Ta2Nb2MoRuN6 (P-6)

This crystal was modelled from TaNbVN3 (P-6; itself made from TaN by substitution) by replacing 50% of the V by Mo in an ordered pattern, then replacing V by Ru.

VASP relaxed the cell in r2SCAN, with PBE PAW potentials (N, Nb_sv, Mo_sv, Ru_pv, Ta_pv), a 520 eV cutoff, Gaussian smearing of 0.1 eV. A copy was also relaxed with PBEsol (Quantum ESPRESSO) and the machine-learned potential SevenNet-0.

Computing times, on virtual CPUs of a shared server
Method | k-points | One run
r2SCAN (VASP) | 7×7×6 | not given
r2SCAN (GPAW) | 7×7×6 | 17 min on 8 CPUs
PBEsol (Quantum ESPRESSO) | 7×7×6 | not given
TPSS (VASP) | 7×7×6 | not given
SevenNet-0 | n/a | under 1 s on 1 CPU
One run is the wall time to compute the 12-atom cell from scratch, at fixed geometry with those k-points, plus any analysis of its bands, orbitals and charges, which differs between methods.

A machine-learned potential finds that this structure, once disturbed, distorts and gains at least 58 meV per atom. The density of states is a broadened average over interpolated bands, and can be 20% or more from the value at the Fermi level itself.

The crystal is hexagonal (P-6). Its primitive cell in POSCAR format:
Ta2Nb2MoRuN6
1.0
0 4.485 2.5894
0 -4.485 2.5894
5.8455 0 0
N Mo Ru Nb Ta
6 1 1 2 2
Direct
0.3841 0.9948 0.0019
0.3841 0.9948 0.4981
0.6107 0.6159 0.0019
0.6107 0.6159 0.4981
0.0052 0.3893 0.0019
0.0052 0.3893 0.4981
0.6667 0.3333 0.25
0.6667 0.3333 0.75
0.3333 0.6667 0.25
0.3333 0.6667 0.75
0 0 0.0025
0 0 0.4975

Property | Method and value
Formation energy (eV/atom) | r2SCAN gives −0.741, PBEsol gives −0.754, SevenNet-0 gives −0.518
Volume per atom (Å³) | r2SCAN gives 11.31, PBEsol gives 11.05, SevenNet-0 gives 11.40
Density of states within 0.4 eV of E_F (states/eV per atom) | r2SCAN gives 0.56, PBEsol gives 0.57

It has no band gap in r2SCAN. Local-orbital LDA in the program SIESTA disagrees on the formation energy, giving −1.155 eV/atom.

At 0 K, SevenNet-0 finds it unstable, with imaginary vibration at the zone centre (down to 73i cm⁻¹).